Relaxed structures: MgBeZnTe3

One point defect at a time was put into MgBeZnTe3: Be-on-Zn antisite; Te vacancy (next to 3 Be and 1 Zn). The perfect cell has 24 atoms. Its lattice was held, and the atoms relaxed.

MgBeZnTe3 (P3m1), relaxed in HSE06 (our DFT code):
{"group": "P3m1", "cell": {"a": 4.276, "c": 10.687}, "sites": [["Be", "1c", "2/3", "1/3", 0.8292], ["Mg", "1a", 0, 0, 0.1639], ["Te", "1a", 0, 0, 0.4244], ["Te", "1b", "1/3", "2/3", 0.7616], ["Te", "1c", "2/3", "1/3", 0.0569], ["Zn", "1b", "1/3", "2/3", 0.5139]]}

MgBeZnTe3 (P3m1), relaxed in PBEsol+D4+SOC (our DFT code):
{"group": "P3m1", "cell": {"a": 4.205, "c": 10.574}, "sites": [["Be", "1c", "2/3", "1/3", 0.1731], ["Mg", "1a", 0, 0, 0.8341], ["Te", "1a", 0, 0, 0.5736], ["Te", "1b", "1/3", "2/3", 0.2392], ["Te", "1c", "2/3", "1/3", 0.9451], ["Zn", "1b", "1/3", "2/3", 0.485]]}

A neutral Be-on-Zn antisite in MgBeZnTe3 (P3m1), 24-atom cell, relaxed in HSE06 (our DFT code):
{"group": "P3m1", "cell": {"a": 8.552, "c": 10.687}, "sites": [["Be", "1a", 0, 0, 0.5144], ["Be", "1c", "2/3", "1/3", 0.8326], ["Be", "3d", 0.1656, 0.3312, 0.8257], ["Mg", "1b", "1/3", "2/3", 0.1584], ["Mg", "3d", 0.3298, 0.1649, 0.1681], ["Te", "1a", 0, 0, 0.7475], ["Te", "1b", "1/3", "2/3", 0.4211], ["Te", "1c", "2/3", "1/3", 0.0632], ["Te", "3d", 0.1651, 0.3303, 0.0545], ["Te", "3d", 0.3157, 0.1579, 0.4313], ["Te", "3d", 0.5003, 0.0006, 0.7616], ["Zn", "3d", 0.5001, 0.0001, 0.5132]]}

A neutral Be-on-Zn antisite in MgBeZnTe3 (P3m1), 24-atom cell, relaxed in PBEsol (GPAW):
{"group": "P3m1", "cell": {"a": 8.474, "c": 10.628}, "sites": [["Be", "1a", 0, 0, 0.5151], ["Be", "1c", "2/3", "1/3", 0.8304], ["Be", "3d", 0.1656, 0.3312, 0.824], ["Mg", "1b", "1/3", "2/3", 0.1605], ["Mg", "3d", 0.3301, 0.1651, 0.1695], ["Te", "1a", 0, 0, 0.7475], ["Te", "1b", "1/3", "2/3", 0.4238], ["Te", "1c", "2/3", "1/3", 0.0613], ["Te", "3d", 0.1652, 0.3304, 0.0532], ["Te", "3d", 0.3175, 0.1587, 0.433], ["Te", "3d", 0.5003, 0.0005, 0.7603], ["Zn", "3d", 0.5001, 0.0003, 0.5137]]}

A neutral Be-on-Zn antisite in MgBeZnTe3 (P3m1), 24-atom cell, relaxed in r2SCAN (our DFT code):
{"group": "P3m1", "cell": {"a": 8.557, "c": 10.678}, "sites": [["Be", "1a", 0, 0, 0.5141], ["Be", "1c", "2/3", "1/3", 0.8317], ["Be", "3d", 0.1657, 0.3314, 0.8257], ["Mg", "1b", "1/3", "2/3", 0.1598], ["Mg", "3d", 0.3303, 0.1652, 0.1682], ["Te", "1a", 0, 0, 0.7475], ["Te", "1b", "1/3", "2/3", 0.4226], ["Te", "1c", "2/3", "1/3", 0.0633], ["Te", "3d", 0.1653, 0.3307, 0.0554], ["Te", "3d", 0.3178, 0.1589, 0.4314], ["Te", "3d", 0.5003, 0.0005, 0.7602], ["Zn", "3d", 0.5001, 0.0002, 0.5128]]}

A neutral Be-on-Zn antisite in MgBeZnTe3 (P3m1), 24-atom cell, relaxed in PBEsol+D4+SOC (our DFT code):
{"group": "P3m1", "cell": {"a": 8.411, "c": 10.574}, "sites": [["Be", "1a", 0, 0, 0.5154], ["Be", "1c", "2/3", "1/3", 0.8305], ["Be", "3d", 0.1655, 0.331, 0.8237], ["Mg", "1b", "1/3", "2/3", 0.1603], ["Mg", "3d", 0.33, 0.165, 0.1701], ["Te", "1a", 0, 0, 0.7474], ["Te", "1b", "1/3", "2/3", 0.423], ["Te", "1c", "2/3", "1/3", 0.0611], ["Te", "3d", 0.165, 0.3301, 0.0526], ["Te", "3d", 0.3167, 0.1584, 0.433], ["Te", "3d", 0.5003, 0.0006, 0.7607], ["Zn", "3d", 0.5002, 0.0004, 0.514]]}

A neutral Te vacancy (next to 3 Be and 1 Zn) in MgBeZnTe3 (P3m1), 24-atom cell, relaxed in HSE06 (our DFT code):
23
Lattice="8.5521 0 0 -4.2761 7.4063 0 0 0 10.6867" pbc="T T T"
Te -2.306 6.263 0.373
Te -0.089 2.498 0.614
Te 2.063 6.225 0.614
Te 4.187 2.514 0.651
Mg -0.189 5.041 1.682
Mg 2.06 1.216 1.795
Mg 4.248 5.005 1.795
Mg 6.303 1.292 1.857
Te -0.045 4.957 4.463
Te 6.68 1.075 4.567
Te 2.074 1.159 4.6
Te 4.304 5.022 4.6
Zn 4.387 0.107 5.276
Zn 6.372 3.544 5.276
Zn 2.139 3.696 5.294
Zn -3.348 6.864 6.651
Te 4.285 0.033 8.031
Te 6.384 3.67 8.031
Te 2.085 3.727 8.069
Be -2.158 6.177 8.559
Be 4.299 2.449 8.934
Be -0.067 3.079 9.026
Be 1.571 5.915 9.026

A neutral Te vacancy (next to 3 Be and 1 Zn) in MgBeZnTe3 (P3m1), 24-atom cell, relaxed in PBEsol (GPAW):
23
Lattice="8.4735 0 0 -4.2368 7.3383 0 0 0 10.6279" pbc="T T T"
Te -2.299 6.214 0.347
Te -0.099 2.464 0.602
Te 4.146 2.492 0.636
Te 2.048 6.183 0.602
Mg -0.196 4.999 1.67
Mg 2.038 1.206 1.804
Mg 4.206 4.961 1.804
Mg 6.236 1.286 1.898
Te -0.038 4.908 4.455
Te 6.666 1.037 4.605
Te 2.057 1.136 4.603
Te 4.276 4.98 4.603
Zn 4.36 0.1 5.257
Zn 6.325 3.504 5.257
Zn 2.126 3.658 5.268
Zn -3.332 6.809 6.599
Te 4.229 0.038 7.96
Te 6.314 3.647 7.96
Te 2.084 3.683 7.993
Be -2.155 6.13 8.493
Be 4.24 2.438 8.853
Be -0.064 3.042 8.956
Be 1.565 5.864 8.956

A neutral Te vacancy (next to 3 Be and 1 Zn) in MgBeZnTe3 (P3m1), 24-atom cell, relaxed in r2SCAN (our DFT code):
23
Lattice="8.5571 0 0 -4.2785 7.4106 0 0 0 10.678" pbc="T T T"
Te -2.309 6.267 0.377
Te -0.089 2.499 0.617
Te 2.065 6.229 0.617
Te 4.189 2.516 0.66
Mg -0.189 5.044 1.684
Mg 2.059 1.217 1.801
Mg 4.249 5.01 1.801
Mg 6.309 1.292 1.86
Te -0.042 4.958 4.469
Te 6.671 1.083 4.575
Te 2.08 1.163 4.61
Te 4.306 5.019 4.61
Zn 4.387 0.104 5.274
Zn 6.377 3.55 5.274
Zn 2.141 3.698 5.296
Zn -3.342 6.864 6.626
Te 4.291 0.034 8.011
Te 2.089 3.728 8.049
Te 6.389 3.668 8.011
Be -2.18 6.193 8.532
Be 4.305 2.448 8.923
Be -0.065 3.07 9.01
Be 1.582 5.923 9.01

A neutral Te vacancy (next to 3 Be and 1 Zn) in MgBeZnTe3 (P3m1), 24-atom cell, relaxed in PBEsol+D4+SOC (our DFT code):
23
Lattice="8.411 0 0 -4.2055 7.2841 0 0 0 10.5737" pbc="T T T"
Te -2.292 6.173 0.334
Te -0.101 2.434 0.585
Te 4.125 2.468 0.638
Te 2.042 6.146 0.585
Mg -0.194 4.962 1.638
Mg 2.023 1.198 1.802
Mg 4.174 4.924 1.802
Mg 6.197 1.272 1.92
Te -0.032 4.868 4.41
Te 6.658 1.006 4.615
Te 2.043 1.116 4.58
Te 4.255 4.947 4.58
Zn 4.339 0.093 5.234
Zn 6.289 3.47 5.234
Zn 2.118 3.627 5.234
Zn -3.374 6.798 6.586
Te 4.186 0.038 7.921
Te 6.26 3.63 7.921
Te 2.074 3.653 7.949
Be -2.168 6.101 8.448
Be 4.207 2.421 8.808
Be -0.064 3.008 8.899
Be 1.563 5.826 8.899
